Monoclinic Au2In3 from first principles

This crystal was modelled from Cu2In3 (C2/m; itself made from In by substitution) by replacing Cu by Au.

PBEsol: plane-wave DFT (our DFT code), gave the structure

Computing times, on virtual CPUs of a shared Intel Xeon (Granite Rapids) server
Method | k-points | One run
PBEsol (our DFT code) | 15×15×4 | 4.6 min on 1 CPU
r2SCAN+rVV10 (our DFT code) | 15×15×4 | 2.4 min on 1 CPU
One run is the wall time to compute the 5-atom cell from scratch, at fixed geometry with those k-points, plus any analysis of its bands, orbitals and charges, which differs between methods.

The cell's proportions changed by 30% as it relaxed. The relaxed crystal lies within 0.1 Å of the higher symmetry R-3m. In a test of crystals so near a higher symmetry, about one in twenty had stopped over 1 meV per atom short of its minimum. The density of states is a broadened average over interpolated bands, and can be 20% or more from the value at the Fermi level itself.

{"space_group": "C2/m (No. 12)", "abc_angstrom": [6.516, 3.721, 9.694], "angles": [90, 102.97, 90], "sites": [["Au", "4i", 0.6037, 0, 0.3097], ["In", "4i", 0.2089, 0, 0.1221], ["In", "2c", 0, 0, 0.5]]}

Method | Formation energy (eV/atom) | Volume per atom (Å³) | Density of states at E_F (states/eV per atom) | Highest phonon at Γ (cm⁻¹)
PBEsol | −0.121 | 22.91 | 0.39 | 142

It has no band gap in PBEsol. Local-orbital PBEsol in the program SIESTA has no result, as it relaxes the crystal to another structure. The machine-learned potential SevenNet-0 has no result, as it relaxes the crystal to another structure.

At 0 K, PBEsol finds no imaginary vibration at the zone centre.